Relaxed structures: Li3PSe4

In Li3PSe4, every Se atom was replaced by S or Te. Each began in the structure of Li3PSe4, and the atoms and the lattice relaxed within its symmetry.

Li3PSe4 (I-42m), relaxed in r2SCAN+D3(BJ) (our DFT code):
{"group": "I-42m", "cell": {"a": 5.872, "c": 10.365}, "sites": [["Li", "2a", 0, 0, 0], ["Li", "4d", 0, 0.5, 0.25], ["P", "2b", 0, 0, 0.5], ["Se", "8i", 0.2177, 0.2177, 0.6226]]}

Li3PSe4 (I-42m), relaxed in TM (VASP):
{"group": "I-42m", "cell": {"a": 5.904, "c": 10.24}, "sites": [["Li", "2a", 0, 0, 0], ["Li", "4d", 0, 0.5, 0.25], ["P", "2b", 0, 0, 0.5], ["Se", "8i", 0.2175, 0.2175, 0.6238]]}

Li3PSe4 (I-42m), relaxed in HISS (our DFT code):
{"group": "I-42m", "cell": {"a": 5.887, "c": 10.518}, "sites": [["Li", "2a", 0, 0, 0], ["Li", "4d", 0, 0.5, 0.25], ["P", "2b", 0, 0, 0.5], ["Se", "8i", 0.2151, 0.2151, 0.6205]]}

Li3PS4 (I-42m), relaxed in r2SCAN+D3(BJ) (our DFT code):
{"group": "I-42m", "cell": {"a": 5.516, "c": 9.988}, "sites": [["Li", "2a", 0, 0, 0], ["Li", "4d", 0, 0.5, 0.25], ["P", "2b", 0, 0, 0.5], ["S", "8i", 0.2145, 0.2145, 0.6181]]}

Li3PS4 (I-42m), relaxed in TM (VASP):
{"group": "I-42m", "cell": {"a": 5.522, "c": 9.943}, "sites": [["Li", "2a", 0, 0, 0], ["Li", "4d", 0, 0.5, 0.25], ["P", "2b", 0, 0, 0.5], ["S", "8i", 0.2147, 0.2147, 0.6186]]}

Li3PS4 (I-42m), relaxed in HSE06 (our DFT code):
{"group": "I-42m", "cell": {"a": 5.55, "c": 10.141}, "sites": [["Li", "2a", 0, 0, 0], ["Li", "4d", 0, 0.5, 0.25], ["P", "2b", 0, 0, 0.5], ["S", "8i", 0.2129, 0.2129, 0.6167]]}

Li3PS4 (I-42m), relaxed in HISS (our DFT code):
{"group": "I-42m", "cell": {"a": 5.532, "c": 10.097}, "sites": [["Li", "2a", 0, 0, 0], ["Li", "4d", 0, 0.5, 0.25], ["P", "2b", 0, 0, 0.5], ["S", "8i", 0.2122, 0.2122, 0.6164]]}

Li3PTe4 (I-42m), relaxed in r2SCAN (our DFT code) (doubtful: two programs disagree under PBEsol):
{"group": "I-42m", "cell": {"a": 6.525, "c": 11.196}, "sites": [["Li", "2a", 0, 0, 0], ["Li", "4d", 0, 0.5, 0.25], ["P", "2b", 0, 0, 0.5], ["Te", "8i", 0.2191, 0.2191, 0.6272]]}

Li3PTe4 (I-42m), relaxed in PBEsol (Quantum ESPRESSO) (doubtful: it relaxed to a cell whose proportions differ from the given one's by over 8%):
{"group": "I-42m", "cell": {"a": 6.615, "c": 10.387}, "sites": [["Li", "2a", 0, 0, 0], ["Li", "4d", 0, 0.5, 0.25], ["P", "2b", 0, 0, 0.5], ["Te", "8i", 0.2189, 0.2189, 0.6348]]}

Li3PTe4 (I-42m), relaxed in LDA (our DFT code):
{"group": "I-42m", "cell": {"a": 6.458, "c": 10.47}, "sites": [["Li", "2a", 0, 0, 0], ["Li", "4d", 0, 0.5, 0.25], ["P", "2b", 0, 0, 0.5], ["Te", "8i", 0.2216, 0.2216, 0.6331]]}

Li3PTe4 (I-42m), relaxed in r2SCAN+D3(BJ) (our DFT code):
{"group": "I-42m", "cell": {"a": 6.471, "c": 11.017}, "sites": [["Li", "2a", 0, 0, 0], ["Li", "4d", 0, 0.5, 0.25], ["P", "2b", 0, 0, 0.5], ["Te", "8i", 0.2209, 0.2209, 0.6283]]}

Li3PTe4 (I-42m), relaxed in TM (VASP):
{"group": "I-42m", "cell": {"a": 6.545, "c": 10.651}, "sites": [["Li", "2a", 0, 0, 0], ["Li", "4d", 0, 0.5, 0.25], ["P", "2b", 0, 0, 0.5], ["Te", "8i", 0.2197, 0.2197, 0.6308]]}

Li3PTe4 (I-42m), relaxed in HSE06 (our DFT code):
{"group": "I-42m", "cell": {"a": 6.472, "c": 11.289}, "sites": [["Li", "2a", 0, 0, 0], ["Li", "4d", 0, 0.5, 0.25], ["P", "2b", 0, 0, 0.5], ["Te", "8i", 0.2193, 0.2193, 0.6262]]}

Li3PTe4 (I-42m), relaxed in HISS (our DFT code):
{"group": "I-42m", "cell": {"a": 6.458, "c": 11.287}, "sites": [["Li", "2a", 0, 0, 0], ["Li", "4d", 0, 0.5, 0.25], ["P", "2b", 0, 0, 0.5], ["Te", "8i", 0.2183, 0.2183, 0.6254]]}

Li3PS4 (I-42m), held on the lattice of Li3PSe4, relaxed in r2SCAN (our DFT code):
{"group": "I-42m", "cell": {"a": 5.927, "c": 10.487}, "sites": [["Li", "2a", 0, 0, 0], ["Li", "4d", 0, 0.5, 0.25], ["P", "2b", 0, 0, 0.5], ["S", "8i", 0.2019, 0.2019, 0.6143]]}

Li3PS4 (I-42m), held on the lattice of Li3PSe4, relaxed in PBEsol (Quantum ESPRESSO):
{"group": "I-42m", "cell": {"a": 5.948, "c": 10.145}, "sites": [["Li", "2a", 0, 0, 0], ["Li", "4d", 0, 0.5, 0.25], ["P", "2b", 0, 0, 0.5], ["S", "8i", 0.2022, 0.2022, 0.6173]]}

Li3PS4 (I-42m), held on the lattice of Li3PSe4, relaxed in LDA (our DFT code):
{"group": "I-42m", "cell": {"a": 5.844, "c": 10.033}, "sites": [["Li", "2a", 0, 0, 0], ["Li", "4d", 0, 0.5, 0.25], ["P", "2b", 0, 0, 0.5], ["S", "8i", 0.2047, 0.2047, 0.6183]]}

Li3PS4 (I-42m), held on the lattice of Li3PSe4, relaxed in r2SCAN+D3(BJ) (our DFT code):
{"group": "I-42m", "cell": {"a": 5.873, "c": 10.363}, "sites": [["Li", "2a", 0, 0, 0], ["Li", "4d", 0, 0.5, 0.25], ["P", "2b", 0, 0, 0.5], ["S", "8i", 0.2036, 0.2036, 0.6153]]}

Li3PS4 (I-42m), held on the lattice of Li3PSe4, relaxed in TM (VASP):
{"group": "I-42m", "cell": {"a": 5.903, "c": 10.242}, "sites": [["Li", "2a", 0, 0, 0], ["Li", "4d", 0, 0.5, 0.25], ["P", "2b", 0, 0, 0.5], ["S", "8i", 0.2031, 0.2031, 0.6165]]}

Li3PS4 (I-42m), held on the lattice of Li3PSe4, relaxed in HSE06 (our DFT code):
{"group": "I-42m", "cell": {"a": 5.904, "c": 10.564}, "sites": [["Li", "2a", 0, 0, 0], ["Li", "4d", 0, 0.5, 0.25], ["P", "2b", 0, 0, 0.5], ["S", "8i", 0.2021, 0.2021, 0.6133]]}

Li3PS4 (I-42m), held on the lattice of Li3PSe4, relaxed in HISS (our DFT code):
{"group": "I-42m", "cell": {"a": 5.886, "c": 10.522}, "sites": [["Li", "2a", 0, 0, 0], ["Li", "4d", 0, 0.5, 0.25], ["P", "2b", 0, 0, 0.5], ["S", "8i", 0.2014, 0.2014, 0.613]]}
